Relaxed structures: Ni4SiGe3

Biaxial strain was applied to Ni4SiGe3 in the (010) plane. Positive strain is tensile. Indices refer to the conventional cell of the ordered crystal (Pm). The atoms and the rest of the lattice relaxed, so that the only stress is the imposed one.

Ni4SiGe3 (Pm), relaxed in PBEsol (VASP):
{"group": "Pm", "cell": {"a": 5.279, "b": 3.406, "c": 5.695, "beta": 90.03}, "sites": [["Ge", "1a", 0.6895, 0, 0.0901], ["Ge", "1b", 0.3141, 0.5, 0.911], ["Ge", "1b", 0.8143, 0.5, 0.5843], ["Ni", "1a", 0.0098, 0, 0.8075], ["Ni", "1a", 0.5026, 0, 0.682], ["Ni", "1b", 0.0004, 0.5, 0.1954], ["Ni", "1b", 0.4826, 0.5, 0.3154], ["Si", "1a", 0.1867, 0, 0.4143]]}

Ni4SiGe3 (Pm), -0.75% biaxial strain in the (010) plane, relaxed in PBEsol (VASP):
{"group": "Pm", "cell": {"a": 5.24, "b": 3.439, "c": 5.652, "beta": 90.03}, "sites": [["Ge", "1a", 0.6887, 0, 0.0925], ["Ge", "1b", 0.3148, 0.5, 0.9085], ["Ge", "1b", 0.8151, 0.5, 0.5868], ["Ni", "1a", 0.0104, 0, 0.808], ["Ni", "1a", 0.5035, 0, 0.6816], ["Ni", "1b", 0.4822, 0.5, 0.3157], ["Ni", "1b", 0.9993, 0.5, 0.1949], ["Si", "1a", 0.186, 0, 0.4119]]}

Ni4SiGe3 (Pm), -1.5% biaxial strain in the (010) plane, relaxed in PBEsol (VASP):
{"group": "Pm", "cell": {"a": 5.2, "b": 3.474, "c": 5.609, "beta": 90.03}, "sites": [["Ge", "1a", 0.6878, 0, 0.0951], ["Ge", "1b", 0.3154, 0.5, 0.906], ["Ge", "1b", 0.8159, 0.5, 0.5895], ["Ni", "1a", 0.0111, 0, 0.8085], ["Ni", "1a", 0.5045, 0, 0.6812], ["Ni", "1b", 0.4817, 0.5, 0.316], ["Ni", "1b", 0.9982, 0.5, 0.1944], ["Si", "1a", 0.1853, 0, 0.4093]]}

Ni4SiGe3 (Pm), -2.25% biaxial strain in the (010) plane, relaxed in PBEsol (VASP):
{"group": "Pm", "cell": {"a": 5.161, "b": 3.507, "c": 5.567, "beta": 90.03}, "sites": [["Ge", "1a", 0.687, 0, 0.0978], ["Ge", "1b", 0.3161, 0.5, 0.9034], ["Ge", "1b", 0.8168, 0.5, 0.5921], ["Ni", "1a", 0.0118, 0, 0.8089], ["Ni", "1a", 0.5054, 0, 0.6809], ["Ni", "1b", 0.4812, 0.5, 0.3163], ["Ni", "1b", 0.9971, 0.5, 0.1939], ["Si", "1a", 0.1846, 0, 0.4067]]}

Ni4SiGe3 (Pm), -2.25% biaxial strain in the (010) plane, other dimensions held, relaxed in PBEsol (VASP):
{"group": "Pm", "cell": {"a": 5.161, "b": 3.406, "c": 5.567, "beta": 90.03}, "sites": [["Ge", "1a", 0.6861, 0, 0.0937], ["Ge", "1b", 0.3172, 0.5, 0.9074], ["Ge", "1b", 0.8177, 0.5, 0.588], ["Ni", "1a", 0.0119, 0, 0.8104], ["Ni", "1a", 0.5056, 0, 0.68], ["Ni", "1b", 0.4809, 0.5, 0.3173], ["Ni", "1b", 0.9972, 0.5, 0.1924], ["Si", "1a", 0.1835, 0, 0.4107]]}
